Relaxed structures: CuI

The amount of Zn in CuI was varied, by putting it in place of one Cu atom (site 4 of 4) in cells of 32 and 8 atoms. In each cell the atoms and the lattice relaxed.

CuI (R3m), relaxed in PBEsol (VASP):
{"group": "R3m", "cell": {"a": 4.196, "c": 41.287}, "sites": [["Cu", "3a", 0, 0, 0.2704], ["Cu", "3a", 0, 0, 0.4374], ["Cu", "3a", 0, 0, 0.6872], ["Cu", "3a", 0, 0, 0.854], ["I", "3a", 0, 0, 0.2082], ["I", "3a", 0, 0, 0.375], ["I", "3a", 0, 0, 0.6249], ["I", "3a", 0, 0, 0.7917]]}

Zn substituting for Cu (site 4 of 4) in CuI (R3m), 6.25% Zn, spin-polarized, relaxed in PBEsol (VASP):
{"group": "R3m", "cell": {"a": 8.435, "c": 41.749}, "sites": [["Cu", "3a", 0, 0, 0.2699], ["Cu", "3a", 0, 0, 0.4372], ["Cu", "3a", 0, 0, 0.6896], ["Cu", "9b", 0.0016, 0.5008, 0.8537], ["Cu", "9b", 0.0042, 0.5021, 0.2723], ["Cu", "9b", 0.1677, 0.3355, 0.0199], ["Cu", "9b", 0.1715, 0.343, 0.7695], ["I", "3a", 0, 0, 0.2081], ["I", "3a", 0, 0, 0.3752], ["I", "3a", 0, 0, 0.6278], ["I", "3a", 0, 0, 0.784], ["I", "9b", 0.0187, 0.5093, 0.2108], ["I", "9b", 0.1669, 0.3339, 0.1253], ["I", "9b", 0.1674, 0.3349, 0.9582], ["I", "9b", 0.169, 0.338, 0.7077], ["Zn", "3a", 0, 0, 0.8513]]}

Zn substituting for Cu (site 4 of 4) in CuI (R3m), 25% Zn, spin-polarized, relaxed in PBEsol (VASP):
8
Lattice="-4.2045 0 0 2.1023 -3.6412 0 2.1023 1.2137 14.9141" pbc="T T T"
I -2.102 -1.214 1.676
Cu 0 -2.427 2.555
I 0 -2.427 5.111
Zn 0 0 6.673
I 0 0 9.7
Cu 2.102 -1.214 10.563
I 2.102 -1.214 13.147
Cu 0 0 14.013
